Relaxed structures: AlN

In strained AlN, one Al atom in 36 was replaced by Ga or Ge. All runs used one cell of 72 atoms, in which the atoms and the lattice normal to the strained plane relaxed.

Ga substituting for Al in AlN (P63mc), under +2.4% of biaxial strain in the (0001) plane, 1 in 36, relaxed in PBEsol:
{"group": "P3m1", "cell": {"a": 9.566, "c": 9.831}, "sites": [["Al", "1a", 0, 0, 0.7525], ["Al", "1b", "1/3", "2/3", 0.2523], ["Al", "1b", "1/3", "2/3", 0.7522], ["Al", "1c", "2/3", "1/3", 0.2524], ["Al", "1c", "2/3", "1/3", 0.7522], ["Al", "3d", 0.2222, 0.4445, 0.0022], ["Al", "3d", 0.2222, 0.4445, 0.5023], ["Al", "3d", 0.2226, 0.1113, 0.5033], ["Al", "3d", 0.2231, 0.1116, 0.001], ["Al", "3d", 0.5555, 0.111, 0.5023], ["Al", "3d", 0.5556, 0.1112, 0.0023], ["Al", "6e", 0.0001, 0.334, 0.2522], ["Al", "6e", 0.0001, 0.3337, 0.7522], ["Ga", "1a", 0, 0, 0.2516], ["N", "1a", 0, 0, 0.0521], ["N", "1a", 0, 0, 0.5582], ["N", "1b", "1/3", "2/3", 0.0579], ["N", "1b", "1/3", "2/3", 0.5578], ["N", "1c", "2/3", "1/3", 0.0579], ["N", "1c", "2/3", "1/3", 0.5578], ["N", "3d", 0.2222, 0.4444, 0.3077], ["N", "3d", 0.2223, 0.4445, 0.8079], ["N", "3d", 0.2228, 0.1114, 0.807], ["N", "3d", 0.2271, 0.1135, 0.3094], ["N", "3d", 0.5556, 0.1111, 0.3079], ["N", "3d", 0.5556, 0.1112, 0.808], ["N", "6e", 0.0002, 0.3338, 0.5581], ["N", "6e", 0.3333, 0, 0.0577]]}

Ge substituting for Al in AlN (P63mc), under +2.4% of biaxial strain in the (0001) plane, 1 in 36, spin-polarized, relaxed in PBEsol:
{"group": "P3m1", "cell": {"a": 9.566, "c": 9.854}, "sites": [["Al", "1a", 0, 0, 0.7519], ["Al", "1b", "1/3", "2/3", 0.2524], ["Al", "1b", "1/3", "2/3", 0.7518], ["Al", "1c", "2/3", "1/3", 0.2525], ["Al", "1c", "2/3", "1/3", 0.7518], ["Al", "3d", 0.2223, 0.4445, 0.5022], ["Al", "3d", 0.2223, 0.4447, 0.002], ["Al", "3d", 0.2245, 0.1122, 0.9998], ["Al", "3d", 0.2247, 0.1123, 0.5044], ["Al", "3d", 0.5555, 0.1111, 0.5018], ["Al", "3d", 0.5557, 0.1115, 0.0019], ["Al", "6e", 0.0005, 0.3343, 0.7521], ["Al", "6e", 0.3361, 0.0001, 0.2516], ["Ge", "1a", 0, 0, 0.2547], ["N", "1a", 0, 0, 0.0517], ["N", "1a", 0, 0, 0.5569], ["N", "1b", "1/3", "2/3", 0.0584], ["N", "1b", "1/3", "2/3", 0.5576], ["N", "1c", "2/3", "1/3", 0.0582], ["N", "1c", "2/3", "1/3", 0.5577], ["N", "3d", 0.2221, 0.4442, 0.3077], ["N", "3d", 0.2224, 0.4449, 0.8083], ["N", "3d", 0.223, 0.1115, 0.8064], ["N", "3d", 0.2362, 0.1181, 0.3109], ["N", "3d", 0.5555, 0.111, 0.3079], ["N", "3d", 0.5557, 0.1114, 0.8082], ["N", "6e", 0, 0.3333, 0.0575], ["N", "6e", 0.0008, 0.3345, 0.5588]]}
